Relaxed structures: Hf2TiN3

Biaxial strain was applied to Hf2TiN3 in the (001) plane. Positive strain is tensile. Indices refer to the conventional cell of the ordered crystal (Immm). On the cubic axes of the simpler crystal in which Ti and Hf aren't told apart, (001) is of the type {110}. The atoms and the rest of the lattice relaxed, so that the only stress is the imposed one.

Hf2TiN3 (Immm), -1.6% biaxial strain in the (001) plane, relaxed in PBE (VASP):
{"group": "Immm", "cell": {"a": 3.107, "b": 4.383, "c": 9.567}, "sites": [["Hf", "4i", 0, 0, 0.3369], ["N", "2d", 0, 0.5, 0], ["N", "4j", 0, 0.5, 0.3342], ["Ti", "2a", 0, 0, 0]]}

Hf2TiN3 (Immm), -0.8% biaxial strain in the (001) plane, relaxed in PBE (VASP):
{"group": "Immm", "cell": {"a": 3.133, "b": 4.418, "c": 9.509}, "sites": [["Hf", "4i", 0, 0, 0.3364], ["N", "2d", 0, 0.5, 0], ["N", "4j", 0, 0.5, 0.3343], ["Ti", "2a", 0, 0, 0]]}

Hf2TiN3 (Immm), +0.8% biaxial strain in the (001) plane, relaxed in PBE (VASP):
{"group": "Immm", "cell": {"a": 3.183, "b": 4.489, "c": 9.401}, "sites": [["Hf", "4i", 0, 0, 0.3355], ["N", "2d", 0, 0.5, 0], ["N", "4j", 0, 0.5, 0.3344], ["Ti", "2a", 0, 0, 0]]}

Hf2TiN3 (Immm), +1.6% biaxial strain in the (001) plane, relaxed in PBE (VASP):
{"group": "Immm", "cell": {"a": 3.208, "b": 4.525, "c": 9.352}, "sites": [["Hf", "4i", 0, 0, 0.3351], ["N", "2d", 0, 0.5, 0], ["N", "4j", 0, 0.5, 0.3344], ["Ti", "2a", 0, 0, 0]]}

Hf2TiN3 (Immm), +1.6% biaxial strain in the (001) plane, other dimensions held, relaxed in PBE (VASP):
{"group": "Immm", "cell": {"a": 3.208, "b": 4.525, "c": 9.453}, "sites": [["Hf", "4i", 0, 0, 0.3356], ["N", "2d", 0, 0.5, 0], ["N", "4j", 0, 0.5, 0.3338], ["Ti", "2a", 0, 0, 0]]}
